Cubic Mg5Mn12Ga12 from first principles

The starting structure is that of Mg17Al12 (I-43m), with the Mg on one of its sites replaced by Mn, and Al replaced by Ga.

VASP relaxed the atoms and the lattice in PBE, with PBE PAW potentials (Mg, Mn_pv, Ga_d), a 520 eV cutoff, Gaussian smearing of 0.1 eV and 4×4×4 k-points along the computed cell's own vectors. The spins are collinear and spin–orbit coupling is left out, so no moment has an orbital part. An atom's moment is the part within a sphere round it, so the atoms' moments needn't add up to the cell's. In a test, such moments on V to Ni lay typically 0.2 to 0.4 μB from measured ordered moments. In a test, a search of spin orders like the one below ended with antiparallel spins for three in four known antiferromagnets, and with parallel ones for seven in eight ferromagnets.

Computing times, on virtual CPUs of a shared Intel Xeon server
Method | k-points | Work | Runs | Total CPU time
PBE (VASP) | 4×4×4 | 1 cell of 29 atoms, relaxed | 4 | 4.9 h
A total includes any relaxation, mostly from another method's geometry, and further runs for band edges, spin states, other properties or references, whose cells and meshes can differ.

The PBE formation energy is against the pure elements, each relaxed by the same method, and has no fitted corrections. In a test on known compounds, such values lay typically 0.05 eV per atom from measured enthalpies, and over 0.18 in one case of ten. It doesn't show whether the crystal is stable against other compounds.

The crystal is cubic (I-43m). Its 29-atom cell in POSCAR format:
Mg5Mn12Ga12
1.0
-4.8115 4.8115 4.8115
4.8115 -4.8115 4.8115
4.8115 4.8115 -4.8115
Mg Mn Ga
5 12 12
Direct
0 0 0
0.6371 0 0
0 0.6371 0
0 0 0.6371
0.3629 0.3629 0.3629
0.4023 0.6829 0
0.7194 0.3171 0.3171
0.4023 0 0.6829
0.6829 0.4023 0
0 0.4023 0.6829
0.3171 0.7194 0.3171
0.3171 0.3171 0.7194
0 0.6829 0.4023
0.6829 0 0.4023
0.5977 0.5977 0.2806
0.2806 0.5977 0.5977
0.5977 0.2806 0.5977
0.3903 0.2014 0
0.189 0.7986 0.7986
0.3903 0 0.2014
0.2014 0.3903 0
0 0.3903 0.2014
0.7986 0.189 0.7986
0.7986 0.7986 0.189
0 0.2014 0.3903
0.2014 0 0.3903
0.6097 0.6097 0.811
0.811 0.6097 0.6097
0.6097 0.811 0.6097

Spin moments in μB, in the same order of atoms:
PBE: 0.01 −0.02 −0.02 −0.02 −0.02 3.13 3.13 3.13 3.13 3.13 3.13 3.13 3.13 3.13 3.13 3.13 3.13 −0.08 −0.08 −0.08 −0.08 −0.08 −0.08 −0.08 −0.08 −0.08 −0.08 −0.08 −0.08

Property | Method and value
Net spin moment of the 29-atom cell | PBE gives 37.03 μB
Formation energy | PBE gives −0.014 eV/atom
Volume | PBE gives 15.36 Å³ per atom

In PBE the state given has parallel spins, and no gap or one of under 0.1 eV. Its spins started with sizes of 4 μB on Mn. The crystal was first relaxed from a start with parallel spins, and two other patterns of signs were then tried at that geometry. The first state is the one given. The nearest other had antiparallel spins that don't cancel, with a net moment of 30.64 μB for this cell, and lay 35 meV per atom of Mn above it. An order that wasn't tried may lie lower. The relaxation kept the symmetry of the atoms and their starting spins. Any distortions of under 0.02 Å were then averaged out.